Relaxed structures: In3GaPSb3

Hydrostatic pressure was applied to In3GaPSb3. The atoms and the lattice relaxed at each pressure.

In3GaPSb3 (R3m), relaxed in HSE06:
{"group": "R3m", "cell": {"a": 4.443, "c": 43.659}, "sites": [["Ga", "3a", 0, 0, 0.2483], ["In", "3a", 0, 0, 0.4972], ["In", "3a", 0, 0, 0.7551], ["In", "3a", 0, 0, 0.9999], ["P", "3a", 0, 0, 0.8137], ["Sb", "3a", 0, 0, 0.0643], ["Sb", "3a", 0, 0, 0.3091], ["Sb", "3a", 0, 0, 0.5624]]}

In3GaPSb3 (R3m), relaxed in HSEsol:
{"group": "R3m", "cell": {"a": 4.397, "c": 43.215}, "sites": [["Ga", "3a", 0, 0, 0.2483], ["In", "3a", 0, 0, 0.4972], ["In", "3a", 0, 0, 0.7551], ["In", "3a", 0, 0, 0.9999], ["P", "3a", 0, 0, 0.8138], ["Sb", "3a", 0, 0, 0.0642], ["Sb", "3a", 0, 0, 0.3091], ["Sb", "3a", 0, 0, 0.5624]]}

In3GaPSb3 (R3m), at 0.5 GPa, relaxed in r2SCAN:
{"group": "R3m", "cell": {"a": 4.431, "c": 43.574}, "sites": [["Ga", "3a", 0, 0, 0.7517], ["In", "3a", 0, 0, 0.0002], ["In", "3a", 0, 0, 0.2448], ["In", "3a", 0, 0, 0.5028], ["P", "3a", 0, 0, 0.1862], ["Sb", "3a", 0, 0, 0.4376], ["Sb", "3a", 0, 0, 0.6911], ["Sb", "3a", 0, 0, 0.9358]]}

In3GaPSb3 (R3m), at 0.5 GPa, relaxed in PBEsol:
{"group": "R3m", "cell": {"a": 4.408, "c": 43.352}, "sites": [["Ga", "3a", 0, 0, 0.7519], ["In", "3a", 0, 0, 0.0001], ["In", "3a", 0, 0, 0.2446], ["In", "3a", 0, 0, 0.5029], ["P", "3a", 0, 0, 0.186], ["Sb", "3a", 0, 0, 0.4377], ["Sb", "3a", 0, 0, 0.6911], ["Sb", "3a", 0, 0, 0.9357]]}

In3GaPSb3 (R3m), at 0.5 GPa, relaxed in HSE06:
{"group": "R3m", "cell": {"a": 4.429, "c": 43.526}, "sites": [["Ga", "3a", 0, 0, 0.7517], ["In", "3a", 0, 0, 0.0001], ["In", "3a", 0, 0, 0.2448], ["In", "3a", 0, 0, 0.5028], ["P", "3a", 0, 0, 0.1862], ["Sb", "3a", 0, 0, 0.4376], ["Sb", "3a", 0, 0, 0.6909], ["Sb", "3a", 0, 0, 0.9357]]}

In3GaPSb3 (R3m), at 0.5 GPa, relaxed in HSEsol:
{"group": "R3m", "cell": {"a": 4.383, "c": 43.097}, "sites": [["Ga", "3a", 0, 0, 0.2482], ["In", "3a", 0, 0, 0.4972], ["In", "3a", 0, 0, 0.7552], ["In", "3a", 0, 0, 0.9999], ["P", "3a", 0, 0, 0.8139], ["Sb", "3a", 0, 0, 0.0642], ["Sb", "3a", 0, 0, 0.309], ["Sb", "3a", 0, 0, 0.5623]]}

In3GaPSb3 (R3m), at 1 GPa, relaxed in r2SCAN:
{"group": "R3m", "cell": {"a": 4.417, "c": 43.445}, "sites": [["Ga", "3a", 0, 0, 0.7518], ["In", "3a", 0, 0, 0.0001], ["In", "3a", 0, 0, 0.2447], ["In", "3a", 0, 0, 0.5028], ["P", "3a", 0, 0, 0.1861], ["Sb", "3a", 0, 0, 0.4376], ["Sb", "3a", 0, 0, 0.6911], ["Sb", "3a", 0, 0, 0.9358]]}

In3GaPSb3 (R3m), at 1 GPa, relaxed in PBEsol:
{"group": "R3m", "cell": {"a": 4.394, "c": 43.226}, "sites": [["Ga", "3a", 0, 0, 0.248], ["In", "3a", 0, 0, 0.4971], ["In", "3a", 0, 0, 0.7555], ["In", "3a", 0, 0, 0.9999], ["P", "3a", 0, 0, 0.8141], ["Sb", "3a", 0, 0, 0.0642], ["Sb", "3a", 0, 0, 0.3088], ["Sb", "3a", 0, 0, 0.5623]]}

In3GaPSb3 (R3m), at 1 GPa, relaxed in HSE06:
{"group": "R3m", "cell": {"a": 4.414, "c": 43.398}, "sites": [["Ga", "3a", 0, 0, 0.7518], ["In", "3a", 0, 0, 0.0001], ["In", "3a", 0, 0, 0.2448], ["In", "3a", 0, 0, 0.5028], ["P", "3a", 0, 0, 0.1862], ["Sb", "3a", 0, 0, 0.4377], ["Sb", "3a", 0, 0, 0.691], ["Sb", "3a", 0, 0, 0.9358]]}

In3GaPSb3 (R3m), at 1 GPa, relaxed in HSEsol:
{"group": "R3m", "cell": {"a": 4.37, "c": 42.98}, "sites": [["Ga", "3a", 0, 0, 0.2482], ["In", "3a", 0, 0, 0.4972], ["In", "3a", 0, 0, 0.7552], ["In", "3a", 0, 0, 0.9999], ["P", "3a", 0, 0, 0.8139], ["Sb", "3a", 0, 0, 0.0642], ["Sb", "3a", 0, 0, 0.309], ["Sb", "3a", 0, 0, 0.5623]]}

In3GaPSb3 (R3m), at 1.5 GPa, relaxed in r2SCAN:
{"group": "R3m", "cell": {"a": 4.404, "c": 43.323}, "sites": [["Ga", "3a", 0, 0, 0.2482], ["In", "3a", 0, 0, 0.4972], ["In", "3a", 0, 0, 0.7553], ["In", "3a", 0, 0, 0.9999], ["P", "3a", 0, 0, 0.814], ["Sb", "3a", 0, 0, 0.0642], ["Sb", "3a", 0, 0, 0.3088], ["Sb", "3a", 0, 0, 0.5624]]}

In3GaPSb3 (R3m), at 1.5 GPa, relaxed in PBEsol:
{"group": "R3m", "cell": {"a": 4.38, "c": 43.101}, "sites": [["Ga", "3a", 0, 0, 0.248], ["In", "3a", 0, 0, 0.4971], ["In", "3a", 0, 0, 0.7555], ["In", "3a", 0, 0, 0.9999], ["P", "3a", 0, 0, 0.8142], ["Sb", "3a", 0, 0, 0.0642], ["Sb", "3a", 0, 0, 0.3088], ["Sb", "3a", 0, 0, 0.5623]]}

In3GaPSb3 (R3m), at 1.5 GPa, relaxed in HSE06:
{"group": "R3m", "cell": {"a": 4.401, "c": 43.277}, "sites": [["Ga", "3a", 0, 0, 0.7518], ["In", "3a", 0, 0, 0.0001], ["In", "3a", 0, 0, 0.2448], ["In", "3a", 0, 0, 0.5028], ["P", "3a", 0, 0, 0.1861], ["Sb", "3a", 0, 0, 0.4377], ["Sb", "3a", 0, 0, 0.691], ["Sb", "3a", 0, 0, 0.9358]]}

In3GaPSb3 (R3m), at 1.5 GPa, relaxed in HSEsol:
{"group": "R3m", "cell": {"a": 4.358, "c": 42.869}, "sites": [["Ga", "3a", 0, 0, 0.7518], ["In", "3a", 0, 0, 0.0001], ["In", "3a", 0, 0, 0.2447], ["In", "3a", 0, 0, 0.5028], ["P", "3a", 0, 0, 0.186], ["Sb", "3a", 0, 0, 0.4377], ["Sb", "3a", 0, 0, 0.6911], ["Sb", "3a", 0, 0, 0.9358]]}

In3GaPSb3 (R3m), at 2 GPa, relaxed in r2SCAN:
{"group": "R3m", "cell": {"a": 4.39, "c": 43.206}, "sites": [["Ga", "3a", 0, 0, 0.2481], ["In", "3a", 0, 0, 0.4972], ["In", "3a", 0, 0, 0.7554], ["In", "3a", 0, 0, 0.9999], ["P", "3a", 0, 0, 0.814], ["Sb", "3a", 0, 0, 0.0642], ["Sb", "3a", 0, 0, 0.3088], ["Sb", "3a", 0, 0, 0.5624]]}

In3GaPSb3 (R3m), at 2 GPa, relaxed in PBEsol:
{"group": "R3m", "cell": {"a": 4.367, "c": 42.983}, "sites": [["Ga", "3a", 0, 0, 0.248], ["In", "3a", 0, 0, 0.4971], ["In", "3a", 0, 0, 0.7556], ["In", "3a", 0, 0, 0], ["P", "3a", 0, 0, 0.8142], ["Sb", "3a", 0, 0, 0.0642], ["Sb", "3a", 0, 0, 0.3087], ["Sb", "3a", 0, 0, 0.5623]]}

In3GaPSb3 (R3m), at 2 GPa, relaxed in HSE06:
{"group": "R3m", "cell": {"a": 4.388, "c": 43.161}, "sites": [["Ga", "3a", 0, 0, 0.2482], ["In", "3a", 0, 0, 0.4972], ["In", "3a", 0, 0, 0.7553], ["In", "3a", 0, 0, 0.9999], ["P", "3a", 0, 0, 0.814], ["Sb", "3a", 0, 0, 0.0642], ["Sb", "3a", 0, 0, 0.3089], ["Sb", "3a", 0, 0, 0.5623]]}

In3GaPSb3 (R3m), at 2 GPa, relaxed in HSEsol:
{"group": "R3m", "cell": {"a": 4.346, "c": 42.763}, "sites": [["Ga", "3a", 0, 0, 0.2481], ["In", "3a", 0, 0, 0.4972], ["In", "3a", 0, 0, 0.7553], ["In", "3a", 0, 0, 0.9999], ["P", "3a", 0, 0, 0.814], ["Sb", "3a", 0, 0, 0.0642], ["Sb", "3a", 0, 0, 0.3089], ["Sb", "3a", 0, 0, 0.5623]]}
